SrZnOTe (Cmcm)

SrZnOTe was modelled from SrCuOS (Cmcm; itself made from SrCuO2 by substitution) by replacing S by Te, then replacing Cu by Zn.

How was it computed?
The geometry is from PBEsol (420 eV cutoff) under symmetry constraints. Single-point runs followed with the hybrid HSE06. Values from the machine-learned potential MACE-MPA-0 follow a separate relaxation.

Computing times, on virtual CPUs of a shared Intel Xeon (Granite Rapids) server
Method | k-points | One run
PBEsol | 9×7×9 | 2.6 min on 1 CPU
r2SCAN | 9×7×9 | 1.8 min on 2 CPUs
HSE06 | 5×4×5 | 3 min on 4 CPUs
MACE-MPA-0 | n/a | under 1 s on 1 CPU
One run is the wall time to compute the 8-atom cell from scratch, at fixed geometry with those k-points, plus any analysis of its bands, orbitals and charges, which differs between methods.

A machine-learned potential finds that this structure, once disturbed, distorts and gains at least 80 meV per atom. Spin-orbit coupling is left out of the properties listed below, though the crystal holds Te.

Where are the atoms?
{"space_group": "Cmcm (No. 63)", "abc_angstrom": [4.057, 18.983, 4.958], "angles": [90, 90, 90], "sites": [["O", "4c", 0, 0.0482, 0.75], ["Te", "4c", 0, 0.1779, 0.25], ["Zn", "4c", 0, 0.0478, 0.25], ["Sr", "4c", 0, 0.374, 0.25]]}

What is known of its stability?
At 0 K, PBEsol finds it unstable, with imaginary vibration at the zone centre (down to 217i cm⁻¹).

What does the calculation predict?
Property | Method and value
Band gap (eV) | PBEsol gives 0.58, HSE06 gives 1.33
Formation energy (eV/atom) | PBEsol gives −1.384
Volume per atom (Å³) | PBEsol gives 23.87, MACE-MPA-0 gives 26.71
Harmonic-mean electron mass (m_e) | PBEsol gives 0.290
Harmonic-mean hole mass (m_e) | PBEsol gives 0.32
Highest TO phonon at Γ (cm⁻¹) | PBEsol gives 625, MACE-MPA-0 gives 590

In PBEsol the gap is direct; the valence edge is mainly Te p.